CoVO3F (Cmc21)

The starting structure is that of V2O3F (Cmcm), with the V on one of its sites replaced by Co.

Method
VASP relaxed the atoms and the lattice in PBE+U, with PBE PAW potentials (O, F, V_pv, Co), a 520 eV cutoff, Gaussian smearing of 0.05 eV, U = 3.25 eV on V d, U = 3.32 eV on Co d and 4×4×3 k-points along the computed cell's own vectors. r2SCAN was run once at that geometry, with no U, from the same starting spins. The spins are collinear and spin–orbit coupling is left out, so no moment has an orbital part. An atom's moment is the part within a sphere round it, so the atoms' moments needn't add up to the cell's. In a test, such moments on V to Ni lay typically 0.2 to 0.4 μB from measured ordered moments. In a test, a search of spin orders like the one below ended with antiparallel spins for three in four known antiferromagnets, and with parallel ones for seven in eight ferromagnets.

Computing times, on virtual CPUs of a shared Intel Xeon server
Method | k-points | Work | Runs | Total CPU time
PBE+U (VASP) | 4×4×3 | 1 cell of 24 atoms, relaxed | 27 | 15 h
r2SCAN (VASP) | 4×4×3 | 1 cell of 24 atoms, fixed geometry | 1 | 2 h
A total includes any relaxation, mostly from another method's geometry, and further runs for band edges, spin states, other properties or references, whose cells and meshes can differ.

The PBE+U formation energy is against the pure elements, each relaxed by the same method but with no U on V or Co. It includes the fitted corrections of Wang et al. (2021) that the Materials Project uses: −0.687 eV for each O, −0.462 eV for each F, −1.700 eV for each V and −1.638 eV for each Co. In a test on known compounds, such values lay typically 0.05 eV per atom from measured enthalpies, and over 0.18 in one case of ten. It doesn't show whether the crystal is stable against other compounds.

Structure
The crystal is orthorhombic (Cmc21). Its 24-atom cell in fractional coordinates:
a, b, c = 5.953, 6.191, 7.228 Å; α, β, γ = 90°, 90°, 90°
O 0.2495 0.5 0.3161
O 0.0036 0.7011 0.9996
O 0.5036 0.7011 0.0004
O 0.0036 0.2989 0.9996
O 0.5036 0.2989 0.0004
O 0.7495 0.5 0.6839
O 0.2495 0 0.8161
O 0.0036 0.2011 0.4996
O 0.5036 0.2011 0.5004
O 0.0036 0.7989 0.4996
O 0.5036 0.7989 0.5004
O 0.7495 0 0.1839
F 0.7477 0.5 0.318
F 0.2477 0.5 0.682
F 0.7477 0 0.818
F 0.2477 0 0.182
V 0.9922 0 0.0052
V 0.4922 0 0.9948
V 0.9922 0.5 0.5052
V 0.4922 0.5 0.4948
Co 0.7534 0.5 0.9354
Co 0.2534 0.5 0.0646
Co 0.7534 0 0.4354
Co 0.2534 0 0.5646

Spin moments in μB, in the same order of atoms:
PBE+U: −0.22 −0.05 0.05 −0.05 0.05 0.22 0.22 0.05 −0.05 0.05 −0.05 −0.22 0.01 −0.01 −0.01 0.01 1.03 −1.03 −1.03 1.03 3.02 −3.01 −3.01 3.02
r2SCAN: −0.25 −0.07 0.08 −0.07 0.08 0.25 0.25 0.08 −0.07 0.08 −0.07 −0.25 0.01 −0.01 −0.01 0.01 0.98 −0.98 −0.98 0.98 2.90 −2.90 −2.90 2.90

Results
Property | Method and value
Net spin moment of the 24-atom cell | PBE+U gives 0.00 μB, r2SCAN gives 0.00 μB
Formation energy | PBE+U gives −2.040 eV/atom
Volume | PBE+U gives 11.10 Å³ per atom

In PBE+U the state given has antiparallel spins that cancel, and a gap at the computed k-points. Its spins started with sizes of 3 μB on V and 4 μB on Co. The cell was doubled to hold this order. The crystal was first relaxed from a start with parallel spins, and two other patterns of signs were then tried at that geometry. The lower lay 26 meV per atom of Co or V below the first state, so it was relaxed in its turn and is the one given. The first had parallel spins, with a net moment of 20.00 μB for this cell. An order that wasn't tried may lie lower. The same was done from low starting moments on Co, which ended 52 meV per atom higher, with no moment on Co. The relaxation kept the symmetry of the atoms and their starting spins. Any distortions of under 0.02 Å were then averaged out. The crystal started in the space group Cmcm and ended in Cmc21. That change may belong to this one state at 0 K, and need not be seen in a sample.